Relaxed structures: ZrTiSe4

Biaxial strain was applied to ZrTiSe4 in the (100) plane. Positive strain is tensile. The atoms and the rest of the lattice relaxed, so that the only stress is the imposed one.

ZrTiSe4 (P2/m), -1.5% biaxial strain in the (100) plane, relaxed in r2SCAN+D3(BJ) (VASP):
{"group": "P2/m", "cell": {"a": 6.131, "b": 3.615, "c": 6.265, "beta": 90.04}, "sites": [["Se", "2m", 0.2597, 0, 0.3214], ["Se", "2n", 0.2509, 0.5, 0.8454], ["Ti", "1a", 0, 0, 0], ["Zr", "1f", 0, 0.5, 0.5]]}

ZrTiSe4 (P2/m), -0.75% biaxial strain in the (100) plane, relaxed in r2SCAN+D3(BJ) (VASP):
{"group": "P2/m", "cell": {"a": 6.107, "b": 3.643, "c": 6.313, "beta": 90.04}, "sites": [["Se", "2m", 0.2586, 0, 0.3214], ["Se", "2n", 0.25, 0.5, 0.8454], ["Ti", "1a", 0, 0, 0], ["Zr", "1f", 0, 0.5, 0.5]]}

ZrTiSe4 (P2/m), -0.75% biaxial strain in the (100) plane, relaxed in PBE+D3(BJ) (VASP):
{"group": "P2/m", "cell": {"a": 5.951, "b": 3.586, "c": 6.218, "beta": 90.06}, "sites": [["Se", "2m", 0.2718, 0, 0.3214], ["Se", "2n", 0.2623, 0.5, 0.8455], ["Ti", "1a", 0, 0, 0], ["Zr", "1f", 0, 0.5, 0.5]]}

ZrTiSe4 (P2/m), +0.75% biaxial strain in the (100) plane, relaxed in r2SCAN+D3(BJ) (VASP):
{"group": "P2/m", "cell": {"a": 6.058, "b": 3.698, "c": 6.408, "beta": 90.05}, "sites": [["Se", "2m", 0.2566, 0, 0.3214], ["Se", "2n", 0.2483, 0.5, 0.8455], ["Ti", "1a", 0, 0, 0], ["Zr", "1f", 0, 0.5, 0.5]]}

ZrTiSe4 (P2/m), +0.75% biaxial strain in the (100) plane, relaxed in PBE+D3(BJ) (VASP):
{"group": "P2/m", "cell": {"a": 5.905, "b": 3.64, "c": 6.312, "beta": 90.08}, "sites": [["Se", "2m", 0.2696, 0, 0.3213], ["Se", "2n", 0.2604, 0.5, 0.8456], ["Ti", "1a", 0, 0, 0], ["Zr", "1f", 0, 0.5, 0.5]]}

ZrTiSe4 (P2/m), +1.5% biaxial strain in the (100) plane, relaxed in r2SCAN+D3(BJ) (VASP):
{"group": "P2/m", "cell": {"a": 6.035, "b": 3.725, "c": 6.456, "beta": 90.06}, "sites": [["Se", "2m", 0.2555, 0, 0.3214], ["Se", "2n", 0.2474, 0.5, 0.8455], ["Ti", "1a", 0, 0, 0], ["Zr", "1f", 0, 0.5, 0.5]]}

ZrTiSe4 (P2/m), +1.5% biaxial strain in the (100) plane, other dimensions held, relaxed in r2SCAN+D3(BJ) (VASP):
{"group": "P2/m", "cell": {"a": 6.083, "b": 3.725, "c": 6.456, "beta": 90.05}, "sites": [["Se", "2m", 0.2537, 0, 0.3213], ["Se", "2n", 0.2457, 0.5, 0.8454], ["Ti", "1a", 0, 0, 0], ["Zr", "1f", 0, 0.5, 0.5]]}

ZrTiSe4 (P2/m), +1.5% biaxial strain in the (100) plane, other dimensions held, relaxed in PBE+D3(BJ) (VASP):
{"group": "P2/m", "cell": {"a": 5.928, "b": 3.667, "c": 6.359, "beta": 90.07}, "sites": [["Se", "2m", 0.2668, 0, 0.3213], ["Se", "2n", 0.2579, 0.5, 0.8456], ["Ti", "1a", 0, 0, 0], ["Zr", "1f", 0, 0.5, 0.5]]}
